Relaxed structures: Sc3Ga2N5

One point defect at a time was put into Sc3Ga2N5: N vacancy (site 3 of 3); Ga vacancy. The perfect cell has 30 atoms. Its lattice was held, and the atoms relaxed.

Sc3Ga2N5 (C2/m), relaxed in PBEsol (VASP):
{"group": "C2/m", "cell": {"a": 9.69, "b": 4.438, "c": 6.796, "beta": 133.59}, "sites": [["Ga", "4i", 0.1996, 0, 0.0981], ["N", "2d", 0, 0.5, 0.5], ["N", "4i", 0.1015, 0, 0.2943], ["N", "4i", 0.2031, 0.5, 0.093], ["Sc", "2c", 0, 0, 0.5], ["Sc", "4i", 0.0983, 0.5, 0.2959]]}

A neutral N vacancy (site 3 of 3) in Sc3Ga2N5 (C2/m), 30-atom cell, relaxed in PBEsol (VASP):
{"group": "C2/m", "cell": {"a": 9.69, "b": 13.314, "c": 6.796, "beta": 133.59}, "sites": [["Ga", "4i", 0.202, 0, 0.1009], ["Ga", "8j", 0.1976, 0.333, 0.0952], ["N", "4h", 0, 0.1671, 0.5], ["N", "4i", 0.0964, 0, 0.2882], ["N", "4i", 0.2023, 0.5, 0.095], ["N", "8j", 0.1005, 0.3347, 0.295], ["N", "8j", 0.2042, 0.1684, 0.0943], ["Sc", "2c", 0, 0, 0.5], ["Sc", "4h", 0, 0.3271, 0.5], ["Sc", "4i", 0.1012, 0.5, 0.2929], ["Sc", "8j", 0.0989, 0.1656, 0.2953]]}

A neutral Ga vacancy in Sc3Ga2N5 (C2/m), 30-atom cell, spin-polarized, relaxed in PBEsol (VASP):
29
Lattice="-4.7654 0 4.8456 4.9232 0 5.003 4.8443 6.6571 0.0787" pbc="T T T"
N 1.501 2.132 0.476
Sc 4.391 4.455 1.504
N -0.382 0 1.556
N 2.432 4.442 2.407
Sc 2.456 2.223 2.544
Sc 0.562 0 3.528
N 0.52 2.208 3.498
Sc 0.52 4.478 3.476
N 5.364 4.449 3.576
N -1.443 0 4.43
Ga -1.357 2.207 4.496
N 3.413 2.429 4.505
Ga 3.487 4.45 4.574
Ga -3.387 0 5.292
Ga 1.628 2.074 5.422
N 1.58 4.525 5.401
N 1.482 0 5.465
Ga 6.472 4.583 5.501
N -0.356 2.204 6.392
Sc 4.47 2.203 6.428
Sc -0.432 0 6.453
N 4.489 4.453 6.47
N -2.395 0 7.244
N 2.511 2.215 7.331
Sc 2.588 0 7.361
Sc 2.535 4.434 7.468
N 0.691 0 8.32
Sc 0.599 2.179 8.4
N 3.492 4.228 9.429
